Relaxed structures: SnP

In SnP, every P atom was replaced by As or Sb. Each began in the structure of SnP, and the atoms and the lattice relaxed within its symmetry.

SnP (I4mm), relaxed in PBEsol (our DFT code):
{"group": "I4mm", "cell": {"a": 3.82, "c": 5.936}, "sites": [["P", "2a", 0, 0, 0.566], ["Sn", "2a", 0, 0, 0.006]]}

SnAs (I4mm), relaxed in PBEsol (our DFT code):
{"group": "I4mm", "cell": {"a": 3.955, "c": 6.193}, "sites": [["As", "2a", 0, 0, 0.5677], ["Sn", "2a", 0, 0, 0.0043]]}

SnAs (I4mm), relaxed in PBE (VASP):
{"group": "I4mm", "cell": {"a": 4.008, "c": 6.375}, "sites": [["As", "2a", 0, 0, 0.5713], ["Sn", "2a", 0, 0, 0.0007]]}

SnAs (I4mm), relaxed in LDA (CP2K):
{"group": "I4mm", "cell": {"a": 3.92, "c": 6.151}, "sites": [["As", "2a", 0, 0, 0.5693], ["Sn", "2a", 0, 0, 0.0027]]}

SnSb (I4mm), relaxed in PBEsol (our DFT code):
{"group": "I4mm", "cell": {"a": 4.214, "c": 6.595}, "sites": [["Sb", "2a", 0, 0, 0.5671], ["Sn", "2a", 0, 0, 0.0049]]}

SnSb (I4mm), relaxed in PBE (VASP):
{"group": "I4mm", "cell": {"a": 4.274, "c": 6.805}, "sites": [["Sb", "2a", 0, 0, 0.5711], ["Sn", "2a", 0, 0, 0.0009]]}

SnSb (I4mm), relaxed in r2SCAN (our DFT code):
{"group": "I4mm", "cell": {"a": 4.233, "c": 6.784}, "sites": [["Sb", "2a", 0, 0, 0.5731], ["Sn", "2a", 0, 0, 0.9989]]}

SnSb (I4mm), relaxed in LDA (CP2K):
{"group": "I4mm", "cell": {"a": 4.177, "c": 6.572}, "sites": [["Sb", "2a", 0, 0, 0.5698], ["Sn", "2a", 0, 0, 0.0022]]}

SnAs (I4mm), held on the lattice of SnP, relaxed in PBEsol (our DFT code):
{"group": "I4mm", "cell": {"a": 3.82, "c": 5.936}, "sites": [["As", "2a", 0, 0, 0.5612], ["Sn", "2a", 0, 0, 0.0108]]}

SnAs (I4mm), held on the lattice of SnP, relaxed in PBE (VASP):
{"group": "I4mm", "cell": {"a": 3.865, "c": 6.103}, "sites": [["As", "2a", 0, 0, 0.5655], ["Sn", "2a", 0, 0, 0.0065]]}

SnAs (I4mm), held on the lattice of SnP, relaxed in r2SCAN (our DFT code):
{"group": "I4mm", "cell": {"a": 3.835, "c": 6.081}, "sites": [["As", "2a", 0, 0, 0.5676], ["Sn", "2a", 0, 0, 0.0044]]}

SnAs (I4mm), held on the lattice of SnP, relaxed in LDA (CP2K):
{"group": "I4mm", "cell": {"a": 3.785, "c": 5.935}, "sites": [["As", "2a", 0, 0, 0.5651], ["Sn", "2a", 0, 0, 0.0069]]}
